Relaxed structures from a DFT study of Li on Zr's site in ZrO2 (P21/c)

They can include metastable forms and reference structures, such as a clean host or a free molecule. Learned potentials proposed many of the starting structures, and made any amorphous part.

A periodic cell (LiO48Zr23, charge -3), relaxed in r2SCAN:
72
Lattice="6.0144 -5.2253 -5.2696 6.0144 5.2253 -5.2696 3.4302 0 10.5104" pbc="T T T"
O 8.492 0.84 -7.065
Zr 10.309 -0.202 -6.834
Zr 7.325 2.422 -6.367
Zr 7.364 -2.879 -6.32
O 9.085 -1.73 -6.117
O 10.94 1.239 -5.355
O 6.207 3.897 -5.261
O 6.264 -1.259 -5.153
O 11.415 -1.275 -5.146
O 8.084 -3.422 -4.471
O 8.082 1.757 -4.447
Zr 4.747 -2.479 -4.154
Zr 9.766 -2.414 -4.2
Zr 9.825 2.863 -4.158
Zr 6.909 0.22 -3.756
Zr 12.049 0.217 -3.737
O 8.661 -0.836 -3.459
O 5.341 1.306 -2.776
O 5.218 -3.824 -2.661
O 10.471 1.356 -2.745
O 5.874 -1.344 -2.535
O 10.962 -1.335 -2.513
O 5.736 3.792 -2.485
O 2.538 0.849 -1.837
O 7.662 0.874 -1.818
O 12.795 0.864 -1.821
O 7.697 -4.333 -1.688
Zr 4.264 -0.247 -1.56
Zr 9.392 -0.217 -1.531
Zr 14.586 -0.202 -1.531
Zr 6.48 -2.883 -1.135
Zr 6.456 2.397 -1.122
O 3.083 -1.769 -0.847
O 8.22 -1.733 -0.822
O 8.207 3.461 -0.828
O 4.908 1.256 -0.139
O 10.05 1.273 -0.122
O 5.397 -1.263 0.091
O 10.542 -1.258 0.113
O 7.231 1.744 0.819
O 12.369 1.758 0.813
O 7.217 -3.452 0.866
Zr 8.974 -2.404 1.093
Zr 8.964 2.847 1.079
Zr 6.046 0.214 1.516
Zr 11.203 0.228 1.53
Li 1.121 0.18 1.599
O 2.732 -0.887 1.828
O 7.804 -0.852 1.79
O 12.921 -0.856 1.766
O 7.783 4.358 1.802
O 9.664 -3.908 2.457
O 4.497 1.351 2.496
O 9.612 1.364 2.502
O 10.097 -1.362 2.736
O 5.058 -1.35 2.737
O 10.139 3.887 2.684
O 6.822 0.89 3.43
Zr 3.331 -0.212 3.676
Zr 8.542 -0.237 3.728
Zr 5.628 2.4 4.147
Zr 5.627 -2.824 4.151
O 7.335 -1.714 4.429
O 7.302 3.536 4.433
O 9.078 -3.858 4.999
O 4.076 1.286 5.132
O 9.192 1.25 5.124
O 4.514 -1.257 5.345
O 6.413 1.742 6.055
Zr 8.155 2.89 6.336
Zr 5.23 0.215 6.747
O 6.955 -0.897 7.045

A periodic cell (LiO48Zr23, charge -1), relaxed in r2SCAN:
72
Lattice="6.0144 -5.2253 -5.2696 6.0144 5.2253 -5.2696 3.4302 0 10.5104" pbc="T T T"
O 8.475 0.822 -7.061
Zr 10.243 -0.237 -6.784
Zr 7.318 2.417 -6.365
O 8.988 -1.868 -5.924
O 10.938 1.245 -5.364
O 6.294 -1.278 -5.165
O 6.206 3.894 -5.227
O 11.371 -1.28 -5.125
O 8.093 1.737 -4.477
Zr 9.814 2.842 -4.171
Zr 4.77 -2.473 -4.145
Zr 9.832 -2.385 -4.063
Zr 6.911 0.238 -3.758
Zr 12.081 0.222 -3.765
O 8.001 -3.521 -3.644
O 8.672 -0.809 -3.445
O 5.335 1.328 -2.761
O 10.527 1.357 -2.758
O 5.209 -3.844 -2.628
O 5.845 -1.311 -2.549
O 10.962 -1.336 -2.512
O 5.72 3.837 -2.464
O 7.937 -3.982 -2.214
O 7.692 0.962 -1.859
O 12.902 0.972 -1.936
O 2.484 0.871 -1.79
Zr 4.221 -0.219 -1.55
Zr 9.382 -0.181 -1.535
Zr 14.6 -0.212 -1.53
Zr 6.405 -2.826 -1.183
Zr 6.445 2.412 -1.124
O 3.067 -1.755 -0.833
O 8.151 -1.648 -0.827
O 8.134 3.631 -0.785
O 4.888 1.265 -0.116
O 10.081 1.296 -0.141
O 5.401 -1.289 0.073
O 10.512 -1.262 0.098
O 7.349 -3.68 0.541
O 7.275 1.703 0.755
O 12.452 1.666 0.763
Zr 8.949 -2.412 0.996
Zr 8.966 2.864 1.074
Li 0.968 -0.098 1.51
Zr 6.085 0.217 1.481
Zr 11.207 0.231 1.513
O 7.743 -0.964 1.817
O 12.842 -0.962 1.887
O 2.693 -0.949 1.866
O 7.741 4.278 1.87
O 9.646 -3.895 2.394
O 4.572 1.338 2.496
O 9.624 1.353 2.477
O 10.07 -1.355 2.691
O 5.033 -1.331 2.749
O 10.122 3.893 2.696
O 6.877 0.929 3.386
Zr 3.423 -0.256 3.633
Zr 8.528 -0.224 3.728
Zr 10.681 -2.798 4.016
Zr 5.664 -2.834 4.15
Zr 5.66 2.395 4.156
O 7.345 -1.689 4.479
O 7.27 3.618 4.505
O 9.218 -3.851 5.001
O 9.187 1.25 5.127
O 4.088 1.271 5.077
O 4.534 -1.28 5.347
O 6.419 1.709 6.039
Zr 8.143 2.892 6.359
Zr 5.23 0.202 6.736
O 6.93 -0.92 7.069

A periodic cell (LiO48Zr23, charge +1), relaxed in r2SCAN:
72
Lattice="6.0144 -5.2253 -5.2696 6.0144 5.2253 -5.2696 3.4302 0 10.5104" pbc="T T T"
Li 12.186 0.088 -9.156
O 8.512 0.867 -7.034
Zr 10.246 -0.273 -6.816
Zr 7.292 -2.857 -6.385
Zr 7.328 2.44 -6.334
O 9.042 -1.804 -5.966
O 10.922 1.255 -5.344
O 11.46 -1.264 -5.165
O 6.19 3.885 -5.221
O 6.276 -1.309 -5.141
O 8.227 -3.59 -4.276
O 8.085 1.847 -4.34
Zr 9.925 2.656 -4.251
Zr 9.977 -2.347 -4.131
Zr 6.944 0.191 -3.743
Zr 12.16 0.186 -3.741
O 8.707 -0.869 -3.461
O 5.372 1.29 -2.763
O 10.569 1.298 -2.748
O 5.257 -3.844 -2.639
O 5.876 -1.327 -2.548
O 11.038 -1.346 -2.52
O 5.735 3.807 -2.497
O 7.843 -4.283 -2.015
O 12.925 0.944 -1.912
O 2.546 0.888 -1.799
O 7.701 0.856 -1.82
Zr 4.265 -0.212 -1.53
Zr 9.413 -0.238 -1.534
Zr 6.435 -2.803 -1.17
Zr 6.511 2.393 -1.168
O 8.228 -1.772 -0.865
O 8.25 3.547 -0.932
O 3.04 -1.653 -0.665
O 4.952 1.262 -0.119
O 10.086 1.267 -0.14
O 5.454 -1.319 0.064
O 10.526 -1.287 0.122
O 7.344 -3.656 0.585
O 7.282 1.728 0.769
O 12.42 1.668 0.753
Zr 8.971 -2.424 1.059
Zr 9.009 2.804 1.074
Zr 6.098 0.229 1.483
Zr 11.208 0.206 1.539
O 7.73 -0.979 1.816
O 12.887 -0.932 1.847
O 1.982 0.496 1.834
O 7.822 4.288 1.818
O 9.674 -3.91 2.464
O 4.516 1.336 2.515
O 9.619 1.331 2.491
O 4.729 -1.344 2.612
O 10.087 -1.38 2.746
O 10.162 3.861 2.705
O 6.828 0.866 3.391
Zr 8.545 -0.243 3.738
Zr 8.607 4.99 3.737
Zr 3.524 -0.191 3.826
Zr 5.665 -2.876 4.155
Zr 5.689 2.4 4.165
O 7.306 -1.688 4.473
O 7.3 3.558 4.468
O 9.179 -3.906 5.071
O 9.244 1.225 5.133
O 4.111 1.254 5.152
O 4.58 -1.274 5.349
O 6.448 1.675 6.037
Zr 8.154 -2.461 6.367
Zr 8.152 2.825 6.355
Zr 5.263 0.2 6.806
O 6.927 -0.962 7.14

A periodic cell (LiO48Zr23, charge -2, atomic moments summing to 0.9 μB), relaxed in r2SCAN:
72
Lattice="6.0144 -5.2253 -5.2696 6.0144 5.2253 -5.2696 3.4302 0 10.5104" pbc="T T T"
O 8.502 0.851 -7.062
Zr 10.315 -0.2 -6.833
Zr 7.319 2.43 -6.363
Zr 7.35 -2.871 -6.331
O 9.077 -1.724 -6.106
O 10.94 1.243 -5.352
O 6.208 3.899 -5.256
O 6.265 -1.262 -5.152
O 11.417 -1.277 -5.149
O 8.093 -3.445 -4.47
O 8.092 1.75 -4.444
Zr 4.745 -2.477 -4.151
Zr 9.784 -2.413 -4.196
Zr 9.836 2.856 -4.16
Zr 6.901 0.219 -3.755
Zr 12.05 0.211 -3.738
O 8.65 -0.854 -3.462
O 5.339 1.308 -2.772
O 5.216 -3.822 -2.656
O 10.474 1.352 -2.745
O 5.87 -1.339 -2.535
O 10.961 -1.334 -2.517
O 5.736 3.795 -2.485
O 2.543 0.863 -1.832
O 7.668 0.881 -1.823
O 12.805 0.875 -1.829
O 7.699 -4.326 -1.709
Zr 4.268 -0.242 -1.555
Zr 9.397 -0.214 -1.529
Zr 14.59 -0.2 -1.529
Zr 6.472 -2.875 -1.139
Zr 6.452 2.399 -1.126
O 3.076 -1.757 -0.838
O 8.216 -1.728 -0.827
O 8.204 3.475 -0.832
O 4.906 1.26 -0.136
O 10.05 1.274 -0.122
O 5.399 -1.264 0.093
O 10.54 -1.259 0.111
O 7.231 -3.471 0.845
O 7.238 1.739 0.814
O 12.374 1.747 0.81
Zr 8.98 -2.406 1.089
Zr 8.97 2.843 1.084
Zr 6.049 0.215 1.514
Zr 11.199 0.224 1.53
Li 1.108 0.173 1.596
O 2.714 -0.898 1.829
O 7.796 -0.866 1.791
O 12.912 -0.866 1.775
O 7.781 4.352 1.801
O 9.664 -3.906 2.458
O 4.497 1.348 2.496
O 9.614 1.361 2.505
O 10.097 -1.358 2.736
O 5.045 -1.347 2.735
O 10.138 3.889 2.687
O 6.824 0.893 3.429
Zr 3.342 -0.211 3.677
Zr 8.543 -0.232 3.73
Zr 5.626 2.401 4.147
Zr 5.625 -2.822 4.151
O 7.332 -1.709 4.433
O 7.298 3.544 4.435
O 9.082 -3.851 5.001
O 4.074 1.285 5.131
O 9.195 1.252 5.128
O 4.517 -1.262 5.346
O 6.413 1.736 6.056
Zr 8.158 2.89 6.339
Zr 5.224 0.213 6.745
O 6.946 -0.903 7.051

A periodic cell (LiO48Zr23, atomic moments summing to 0.9 μB), relaxed in r2SCAN:
72
Lattice="6.0144 -5.2253 -5.2696 6.0144 5.2253 -5.2696 3.4302 0 10.5104" pbc="T T T"
O 8.47 0.804 -7.054
Zr 10.25 -0.223 -6.805
Zr 7.318 2.407 -6.373
O 9.012 -1.87 -5.929
O 10.89 1.255 -5.324
O 6.308 -1.295 -5.165
O 6.201 3.867 -5.235
O 11.416 -1.258 -5.144
O 8.07 1.746 -4.452
Zr 4.774 -2.481 -4.142
Zr 9.963 -2.341 -4.129
Zr 9.762 2.852 -4.148
Zr 6.903 0.212 -3.766
Zr 12.098 0.247 -3.743
O 7.928 -3.383 -3.517
O 8.672 -0.879 -3.455
O 5.342 1.319 -2.771
O 10.515 1.359 -2.737
O 5.241 -3.849 -2.594
O 5.826 -1.311 -2.543
O 10.998 -1.316 -2.526
O 5.739 3.837 -2.488
O 7.936 -3.878 -2.251
O 7.703 0.935 -1.866
O 12.93 0.991 -1.938
O 2.479 0.866 -1.782
Zr 4.202 -0.205 -1.558
Zr 9.385 -0.201 -1.542
Zr 14.615 -0.22 -1.525
Zr 6.477 2.409 -1.158
Zr 6.31 -2.772 -1.103
O 3.067 -1.769 -0.83
O 8.134 -1.686 -0.844
O 8.151 3.643 -0.81
O 4.896 1.284 -0.133
O 10.083 1.281 -0.137
O 5.374 -1.275 0.091
O 10.497 -1.277 0.09
O 7.339 -3.687 0.527
O 7.274 1.715 0.741
O 12.468 1.652 0.769
Zr 8.944 -2.424 0.996
Zr 8.964 2.858 1.076
Li 0.877 -0.244 1.455
Zr 6.093 0.229 1.478
Zr 11.199 0.219 1.513
O 7.73 -0.973 1.806
O 12.846 -0.961 1.885
O 2.682 -0.854 1.853
O 7.749 4.278 1.877
O 9.645 -3.895 2.4
O 9.619 1.35 2.474
O 4.559 1.356 2.469
O 10.064 -1.353 2.687
O 10.13 3.889 2.694
O 5.027 -1.336 2.752
O 6.866 0.923 3.379
Zr 3.483 -0.27 3.648
Zr 8.525 -0.226 3.726
Zr 10.694 -2.786 4.011
Zr 5.673 -2.848 4.163
Zr 5.663 2.404 4.153
O 7.356 -1.7 4.491
O 7.262 3.625 4.509
O 9.297 -3.887 5.062
O 9.181 1.23 5.124
O 4.071 1.262 5.055
O 4.541 -1.285 5.341
O 6.402 1.709 6.036
Zr 8.133 2.874 6.355
Zr 5.225 0.194 6.735
O 6.924 -0.92 7.069

A periodic cell (LiO48Zr23, atomic moments summing to 0.9 μB), relaxed in r2SCAN:
72
Lattice="6.0144 -5.2253 -5.2696 6.0144 5.2253 -5.2696 3.4302 0 10.5104" pbc="T T T"
Li 12.422 0.054 -8.99
O 8.49 0.844 -7.015
Zr 10.262 -0.249 -6.83
Zr 7.319 2.439 -6.331
O 9.052 -1.797 -5.981
O 10.914 1.252 -5.34
O 11.472 -1.249 -5.165
O 6.18 3.887 -5.211
O 6.287 -1.313 -5.148
O 8.333 -3.766 -4.412
O 8.076 1.864 -4.318
Zr 9.934 2.692 -4.259
Zr 10.003 -2.326 -4.157
Zr 6.937 0.178 -3.744
Zr 12.15 0.223 -3.712
O 8.68 -0.927 -3.458
O 5.371 1.279 -2.772
O 5.209 -3.865 -2.665
O 10.53 1.318 -2.738
O 5.882 -1.367 -2.553
O 11.039 -1.326 -2.526
O 5.735 3.792 -2.503
O 7.673 0.799 -1.799
O 2.554 0.878 -1.815
O 12.857 0.89 -1.816
O 7.649 -4.417 -1.697
Zr 4.288 -0.232 -1.547
Zr 9.415 -0.243 -1.525
Zr 14.609 -0.219 -1.51
Zr 6.501 -2.877 -1.166
Zr 6.523 2.386 -1.164
O 8.28 3.443 -0.954
O 8.263 -1.795 -0.855
O 3.055 -1.7 -0.726
O 4.944 1.273 -0.128
O 10.059 1.264 -0.127
O 5.437 -1.278 0.066
O 10.547 -1.266 0.12
O 7.211 -3.434 0.84
O 12.378 1.72 0.781
O 7.234 1.779 0.813
Zr 8.964 -2.394 1.089
Zr 8.992 2.82 1.067
O 2.325 0.202 1.35
Zr 6.058 0.227 1.496
Zr 11.201 0.227 1.541
O 7.772 -0.863 1.788
O 12.881 -0.922 1.833
O 7.852 4.373 1.778
O 9.669 -3.899 2.474
O 4.494 1.387 2.53
O 9.61 1.352 2.503
O 4.697 -1.316 2.605
O 10.084 -1.369 2.741
O 10.157 3.872 2.717
O 6.79 0.845 3.429
Zr 8.528 -0.23 3.737
Zr 3.361 -0.098 3.781
Zr 10.735 -2.857 4.097
Zr 5.608 -2.83 4.154
Zr 5.658 2.398 4.174
O 7.314 -1.719 4.427
O 7.316 3.517 4.436
O 9.212 -3.9 5.074
O 9.232 1.22 5.14
O 4.056 1.269 5.165
O 4.549 -1.256 5.344
O 6.415 1.697 6.047
Zr 8.159 -2.48 6.362
Zr 8.144 2.831 6.352
Zr 5.245 0.189 6.787
O 6.947 -0.934 7.097

A periodic cell (LiO48Zr23, charge -3), relaxed in r2SCAN:
72
Lattice="6.0144 -5.2253 -5.2696 6.0144 5.2253 -5.2696 3.4302 0 10.5104" pbc="T T T"
O 8.505 0.842 -7.058
Zr 10.333 -0.202 -6.832
Zr 7.348 2.419 -6.359
Zr 7.382 -2.879 -6.321
O 9.098 -1.722 -6.107
O 10.953 1.235 -5.342
O 6.248 3.923 -5.229
O 6.285 -1.258 -5.149
O 11.437 -1.277 -5.138
O 8.115 -3.449 -4.486
O 8.106 1.753 -4.443
Zr 9.777 -2.421 -4.2
Zr 9.85 2.859 -4.151
Zr 4.767 -2.482 -4.146
Zr 6.931 0.22 -3.748
Zr 12.067 0.216 -3.729
O 8.677 -0.848 -3.451
O 5.361 1.306 -2.775
O 10.489 1.355 -2.734
O 5.203 -3.802 -2.635
O 5.896 -1.341 -2.532
O 10.984 -1.333 -2.504
O 5.75 3.789 -2.474
O 2.559 0.851 -1.838
O 7.682 0.875 -1.814
O 12.816 0.858 -1.81
O 7.708 -4.328 -1.665
Zr 4.285 -0.248 -1.558
Zr 9.411 -0.223 -1.524
Zr 14.605 -0.204 -1.522
Zr 6.492 -2.888 -1.133
Zr 6.477 2.398 -1.118
O 3.096 -1.757 -0.832
O 8.235 -1.729 -0.811
O 8.229 3.455 -0.823
O 4.927 1.256 -0.14
O 10.068 1.268 -0.114
O 5.415 -1.263 0.098
O 10.564 -1.26 0.117
O 7.249 1.744 0.827
O 12.386 1.756 0.817
O 7.229 -3.447 0.881
Zr 8.989 -2.406 1.093
Zr 8.983 2.847 1.088
Li 1.201 0.048 1.314
Zr 6.067 0.214 1.52
Zr 11.222 0.225 1.536
O 2.741 -0.894 1.827
O 7.823 -0.852 1.795
O 12.938 -0.858 1.77
O 7.805 4.362 1.805
O 9.683 -3.911 2.462
O 4.516 1.349 2.497
O 9.629 1.361 2.507
O 5.067 -1.352 2.738
O 10.115 -1.362 2.74
O 10.157 3.883 2.696
O 6.838 0.885 3.437
Zr 3.324 -0.209 3.667
Zr 8.56 -0.237 3.732
Zr 5.647 -2.823 4.157
Zr 5.647 2.397 4.153
O 7.355 -1.715 4.434
O 7.339 3.521 4.433
O 9.109 -3.863 5.013
O 4.095 1.282 5.131
O 9.214 1.256 5.127
O 4.535 -1.262 5.353
O 6.434 1.742 6.059
Zr 8.181 2.896 6.345
Zr 5.25 0.217 6.746
O 6.972 -0.901 7.047

A periodic cell (LiO96Zr47, charge -3), relaxed in r2SCAN:
144
Lattice="-4.2916 10.4506 -5.2504 -4.2916 -10.4506 -5.2504 -6.8758 0 10.5295" pbc="T T T"
Li -7.464 0.169 -8.92
O -8.847 -1.443 -7.724
O -6.92 -4.367 -7.069
O -6.917 0.871 -6.947
Zr -10.28 -0.212 -6.816
Zr -8.117 -2.842 -6.373
Zr -8.107 2.337 -6.39
O -6.374 -1.785 -6.067
O -6.367 3.484 -6.073
O -4.652 -9.092 -5.484
O -4.529 -3.962 -5.369
O -4.511 1.267 -5.363
O -4.532 6.462 -5.372
O -9.683 1.248 -5.318
O -9.186 -1.277 -5.119
O -7.355 -3.496 -4.416
O -7.377 1.765 -4.387
O -7.343 6.965 -4.431
Zr -10.763 -2.399 -4.154
Zr -5.621 -2.4 -4.158
Zr -5.624 2.811 -4.162
Zr -5.563 8.104 -4.157
Zr -5.556 -7.708 -4.138
Zr -8.507 -5.032 -3.721
Zr -3.384 -5.012 -3.735
Zr -8.542 0.217 -3.717
Zr -3.383 0.205 -3.736
Zr -8.52 5.448 -3.736
Zr -3.379 5.432 -3.74
O -6.788 -6.124 -3.436
O -11.939 -0.878 -3.439
O -6.803 -0.871 -3.447
O -6.797 4.35 -3.447
O -4.957 6.517 -2.761
O -10.101 -3.897 -2.739
O -4.959 -3.886 -2.742
O -10.116 1.341 -2.713
O -4.974 1.325 -2.745
O -5.09 -9.049 -2.643
O -4.433 -6.559 -2.521
O -9.625 -1.36 -2.498
O -4.485 -1.355 -2.514
O -9.621 3.872 -2.504
O -4.477 3.851 -2.517
O -7.776 -4.378 -1.794
O -2.625 -4.349 -1.811
O -12.924 0.845 -1.8
O -7.796 0.848 -1.78
O -2.653 0.854 -1.816
O -7.78 6.078 -1.798
Zr -6.03 -5.471 -1.536
Zr -11.205 -0.239 -1.503
Zr -6.053 -0.228 -1.522
Zr -6.039 4.994 -1.533
Zr -8.972 -2.855 -1.093
Zr -3.801 -2.833 -1.092
Zr -8.977 2.388 -1.08
Zr -3.797 2.38 -1.099
Zr -8.946 7.616 -1.089
O -7.228 -6.982 -0.813
O -12.363 -1.78 -0.825
O -7.233 -1.765 -0.822
O -2.135 -1.703 -0.813
O -7.231 3.466 -0.821
O -2.112 3.504 -0.817
O -7.231 8.699 -0.808
O -10.519 -3.993 -0.11
O -5.39 -3.963 -0.115
O -10.54 1.249 -0.096
O -5.397 1.259 -0.116
O -10.537 6.488 -0.1
O -5.387 6.479 -0.12
O -10.053 -6.514 0.135
O -4.91 -6.491 0.116
O -10.046 -1.282 0.124
O -4.921 -1.272 0.118
O -10.049 3.95 0.124
O -4.914 3.95 0.117
O -8.206 -8.707 0.832
O -13.369 -3.503 0.834
O -8.214 -3.492 0.835
O -8.214 1.736 0.835
O -3.082 1.746 0.83
O -13.383 1.8 0.828
O -8.21 6.953 0.833
Zr -6.465 -7.623 1.108
Zr -11.651 -2.371 1.141
Zr -6.481 -2.407 1.106
Zr -11.706 2.789 1.105
Zr -6.481 2.822 1.105
Zr -9.406 -5.022 1.548
Zr -9.409 0.203 1.547
Zr -4.238 0.212 1.531
Zr -9.412 5.429 1.547
O -7.653 -6.091 1.808
O -12.725 -0.898 1.844
O -7.649 -0.869 1.805
O -2.532 -0.875 1.799
O -7.664 4.346 1.81
O -12.796 4.393 1.815
O -10.974 -3.891 2.536
O -5.807 -3.888 2.514
O -10.955 1.34 2.535
O -5.827 1.338 2.511
O -10.972 6.579 2.532
O -5.339 -1.361 2.745
O -5.337 3.866 2.749
O -10.467 9.106 2.724
O -10.49 -6.587 2.765
O -10.407 -1.359 2.766
O -10.489 3.878 2.773
O -8.638 -4.356 3.461
O -3.522 0.832 3.464
O -8.627 0.867 3.458
O -8.651 6.072 3.462
Zr -6.905 -5.455 3.742
Zr -12.141 -0.224 3.693
Zr -6.904 -0.228 3.732
Zr -6.921 4.998 3.74
Zr -12.065 -5.471 3.759
Zr -12.063 4.993 3.752
Zr -9.831 -8.118 4.235
Zr -9.835 -2.829 4.166
Zr -9.834 2.379 4.169
Zr -4.662 2.374 4.153
Zr -9.851 7.646 4.185
O -8.08 -6.968 4.42
O -8.081 -1.749 4.445
O -8.086 3.465 4.45
O -6.237 1.256 5.137
O -10.961 9.116 5.296
O -10.918 -6.481 5.388
O -10.928 -1.279 5.388
O -5.757 -1.275 5.367
O -10.908 3.939 5.392
O -9.076 -3.474 6.092
O -9.06 1.723 6.09
Zr -7.339 -2.39 6.371
Zr -7.328 2.814 6.38
Zr -5.094 0.211 6.781
O -8.523 -0.881 7.08
O -8.52 4.332 7.078
O -6.659 1.315 7.749
Zr -7.742 -0.213 9.033

A periodic cell (LiO96Zr47, charge -1), relaxed in r2SCAN:
144
Lattice="-4.2916 10.4506 -5.2504 -4.2916 -10.4506 -5.2504 -6.8758 0 10.5295" pbc="T T T"
Li -7.614 -0.106 -9.011
O -8.845 -1.399 -7.724
O -6.656 1.257 -7.471
O -6.913 -4.306 -7.082
Zr -10.32 -0.206 -6.796
Zr -8.139 -2.813 -6.368
Zr -8.17 2.42 -6.395
O -6.456 -1.609 -6.023
O -6.43 3.569 -6.036
O -4.528 -9.089 -5.455
O -4.544 -3.948 -5.368
O -4.513 1.255 -5.396
O -4.542 6.472 -5.359
O -9.689 1.277 -5.307
O -9.215 -1.263 -5.111
O -7.251 1.552 -4.667
O -7.34 -3.499 -4.454
O -7.344 6.936 -4.437
Zr -5.628 2.806 -4.192
Zr -5.554 -7.696 -4.127
Zr -10.783 -2.382 -4.14
Zr -5.638 -2.372 -4.149
Zr -5.592 8.103 -4.143
Zr -8.514 -5.011 -3.731
Zr -3.392 -4.987 -3.728
Zr -8.546 0.217 -3.724
Zr -3.386 0.208 -3.732
Zr -8.534 5.443 -3.714
Zr -3.4 5.442 -3.74
O -6.801 -6.13 -3.428
O -11.965 -0.858 -3.408
O -6.85 -0.918 -3.382
O -6.862 4.25 -3.403
O -4.964 1.333 -2.761
O -4.972 6.533 -2.752
O -10.106 -3.882 -2.742
O -4.971 -3.861 -2.737
O -10.119 1.34 -2.703
O -5.058 -9.033 -2.606
O -4.456 -6.516 -2.518
O -9.643 -1.336 -2.488
O -4.493 -1.331 -2.51
O -9.658 3.873 -2.477
O -4.483 3.869 -2.517
O -7.749 0.949 -1.866
O -7.776 -4.335 -1.814
O -2.627 -4.306 -1.825
O -2.626 0.887 -1.826
O -7.774 6.098 -1.815
O -12.985 0.87 -1.716
Zr -6.063 -5.44 -1.534
Zr -11.231 -0.213 -1.483
Zr -6.057 -0.218 -1.517
Zr -6.046 4.99 -1.526
Zr -8.978 -2.825 -1.093
Zr -3.817 -2.822 -1.083
Zr -8.98 2.394 -1.073
Zr -3.795 2.391 -1.107
Zr -8.963 7.605 -1.087
O -7.256 -6.938 -0.771
O -12.382 -1.761 -0.808
O -7.263 -1.714 -0.778
O -2.154 -1.677 -0.786
O -7.264 3.51 -0.776
O -2.094 3.513 -0.806
O -7.257 8.717 -0.787
O -12.466 3.372 -0.644
O -10.521 -3.969 -0.115
O -5.4 -3.964 -0.102
O -10.566 1.271 -0.069
O -5.383 1.278 -0.119
O -10.55 6.476 -0.09
O -5.393 6.496 -0.118
O -10.065 -6.493 0.136
O -4.908 -6.512 0.117
O -10.061 -1.27 0.136
O -4.928 -1.267 0.128
O -4.912 3.959 0.116
O -10.087 3.945 0.157
O -8.221 -8.711 0.849
O -13.367 -3.518 0.817
O -8.206 -3.508 0.839
O -8.194 1.711 0.809
O -3.043 1.724 0.812
O -8.219 6.96 0.834
Zr -6.494 -7.629 1.128
Zr -11.66 -2.388 1.128
Zr -6.475 -2.409 1.123
Zr -6.476 2.838 1.109
Zr -11.63 2.831 1.235
Zr -9.404 -5.003 1.538
Zr -9.37 0.202 1.537
Zr -4.242 0.225 1.531
O -13.457 1.701 1.639
Zr -9.402 5.455 1.558
O -7.652 -0.891 1.833
O -2.55 -0.881 1.83
O -7.681 4.339 1.827
O -12.796 4.414 1.84
O -7.715 -6.154 1.9
O -12.768 -0.956 1.888
O -10.962 -3.884 2.532
O -5.841 -3.918 2.538
O -10.885 1.334 2.54
O -5.826 1.341 2.511
O -10.971 6.59 2.543
O -10.523 -6.575 2.748
O -5.339 3.88 2.749
O -10.485 9.125 2.743
O -5.335 -1.368 2.753
O -10.434 -1.341 2.787
O -10.505 3.873 2.777
O -8.665 -4.402 3.499
O -8.603 0.871 3.461
O -3.518 0.87 3.46
O -8.65 6.089 3.457
Zr -12.049 -0.264 3.662
Zr -6.894 -0.228 3.744
Zr -6.917 5.018 3.735
Zr -6.953 -5.496 3.795
Zr -12.102 -5.429 3.763
Zr -12.087 5.027 3.769
Zr -9.943 -8.033 4.092
Zr -9.822 -2.838 4.184
Zr -9.817 2.368 4.175
Zr -4.677 2.392 4.16
Zr -9.858 7.649 4.192
O -8.083 -1.753 4.453
O -8.098 3.487 4.451
O -6.242 1.266 5.139
O -10.976 9.115 5.318
O -10.9 -6.488 5.389
O -10.931 -1.287 5.382
O -5.766 -1.272 5.385
O -10.934 3.931 5.392
O -9.083 -3.469 6.092
O -9.069 1.723 6.078
Zr -7.36 2.838 6.348
Zr -7.345 -2.385 6.383
Zr -5.112 0.211 6.792
O -8.535 -0.886 7.102
O -8.543 4.346 7.088
O -6.687 1.345 7.732
Zr -7.753 -0.218 9.044
